Na2Mn2Ag3O6 (P-31m)

The starting structure is that of Ag5Pb2O6 (P-31m), with Pb replaced by Mn, and the Ag on one of its sites replaced by Na.

VASP relaxed the atoms and the lattice in PBE+U, with PBE PAW potentials (O, Na_pv, Mn_pv, Ag), a 520 eV cutoff, Gaussian smearing of 0.05 eV, U = 3.9 eV on Mn d and 5×5×4 k-points along the computed cell's own vectors. r2SCAN was run once at that geometry, with no U, from the same starting spins. The spins are collinear and spin–orbit coupling is left out, so no moment has an orbital part. An atom's moment is the part within a sphere round it, so the atoms' moments needn't add up to the cell's. In a test, such moments on V to Ni lay typically 0.2 to 0.4 μB from measured ordered moments. In a test, a search of spin orders like the one below ended with antiparallel spins for three in four known antiferromagnets, and with parallel ones for seven in eight ferromagnets.

Computing times, on virtual CPUs of a shared server
Method | k-points | Work | Runs | Total CPU time
PBE+U (VASP) | 5×5×4 | 1 cell of 13 atoms, relaxed | 7 | 2 h
r2SCAN (VASP) | 5×5×4 | 1 cell of 13 atoms, fixed geometry | 1 | 10 min
A total includes any relaxation, mostly from another method's geometry, and further runs for band edges, spin states, other properties or references, whose cells and meshes can differ.

In a metal, r2SCAN tends to overstate moments. The PBE+U formation energy is against the pure elements, each relaxed by the same method but with no U on Mn. It includes the fitted corrections of Wang et al. (2021) that the Materials Project uses: −0.687 eV for each O and −1.668 eV for each Mn. In a test on known compounds, such values lay typically 0.05 eV per atom from measured enthalpies, and over 0.18 in one case of ten. It doesn't show whether the crystal is stable against other compounds.

The crystal is trigonal, P-31m (No. 162), with a = 5.633 Å, c = 6.232 Å. These and the sites are of the conventional cell, and the computed one has 13 atoms.

Element | Site | Position | Spin moment in PBE+U (μB) | Spin moment in r2SCAN (μB)
O | 6k | 0, 0.3955, 0.3239 | −0.14 | −0.06
Na | 2e | 0, 0, 0.2769 | 0.00 | 0.01
Mn | 2d | 1/3, 2/3, 1/2 | 3.86 | 3.57
Ag | 3f | 0, 1/2, 0 | −0.03 | −0.01

Net spin moment of the 13-atom cell: PBE+U gives 7.00 μB, r2SCAN gives 7.00 μB
Formation energy: PBE+U gives −1.323 eV/atom
Volume: PBE+U gives 13.17 Å³ per atom

In PBE+U the state given has parallel spins, and no gap or one of under 0.1 eV. Its spins started with sizes of 5 μB on Mn. The crystal was first relaxed from a start with parallel spins, and two other patterns of signs were then tried at that geometry. The first state is the one given. The nearest other had antiparallel spins that cancel, and lay 24 meV per atom of Mn above it. An order that wasn't tried may lie lower. The relaxation kept the symmetry of the atoms and their starting spins. Any distortions of under 0.02 Å were then averaged out.